Relaxed structures: Y4CS2

In Y4CS2, a fraction x of the S atoms was replaced by Se. Every composition used one cell of 14 atoms with 4 of these sites, and the atoms and the lattice relaxed.

Y4CS2 (Cmmm), relaxed in PBEsol (Quantum ESPRESSO):
{"group": "Cmmm", "cell": {"a": 7.664, "b": 10.712, "c": 3.734}, "sites": [["C", "2c", 0, 0.5, 0.5], ["S", "4e", 0.25, 0.25, 0], ["Y", "4g", 0.2196, 0.5, 0], ["Y", "4j", 0, 0.2698, 0.5]]}

Y8C2SeS3 (C2/m), relaxed in PBEsol (Quantum ESPRESSO):
{"group": "C2/m", "cell": {"a": 13.188, "b": 7.512, "c": 7.74, "beta": 124.98}, "sites": [["C", "4f", 0.25, 0.25, 0.5], ["S", "2b", 0, 0.5, 0], ["S", "2c", 0, 0, 0.5], ["S", "2d", 0, 0.5, 0.5], ["Se", "2a", 0, 0, 0], ["Y", "4i", 0.2463, 0.5, 0.7127], ["Y", "4i", 0.2496, 0, 0.7175], ["Y", "8j", 0.0218, 0.254, 0.277]]}

Y8C2Se3S (C2/m), relaxed in PBEsol (Quantum ESPRESSO):
{"group": "C2/m", "cell": {"a": 13.419, "b": 7.598, "c": 7.896, "beta": 124.98}, "sites": [["C", "4f", 0.25, 0.25, 0.5], ["S", "2c", 0, 0, 0.5], ["Se", "2a", 0, 0, 0], ["Se", "2b", 0, 0.5, 0], ["Se", "2d", 0, 0.5, 0.5], ["Y", "4i", 0.2464, 0, 0.7093], ["Y", "4i", 0.2497, 0.5, 0.7106], ["Y", "8j", 0.0261, 0.2454, 0.2816]]}

Y4CSe2 (Cmmm), relaxed in r2SCAN (VASP):
{"group": "Cmmm", "cell": {"a": 8.026, "b": 11.233, "c": 3.874}, "sites": [["C", "2c", 0, 0.5, 0.5], ["Se", "4e", 0.25, 0.25, 0], ["Y", "4g", 0.2117, 0.5, 0], ["Y", "4j", 0, 0.2793, 0.5]]}

Y4CSe2 (Cmmm), relaxed in PBEsol (Quantum ESPRESSO):
{"group": "Cmmm", "cell": {"a": 7.977, "b": 11.091, "c": 3.819}, "sites": [["C", "2c", 0, 0.5, 0.5], ["Se", "4e", 0.25, 0.25, 0], ["Y", "4g", 0.2091, 0.5, 0], ["Y", "4j", 0, 0.2785, 0.5]]}
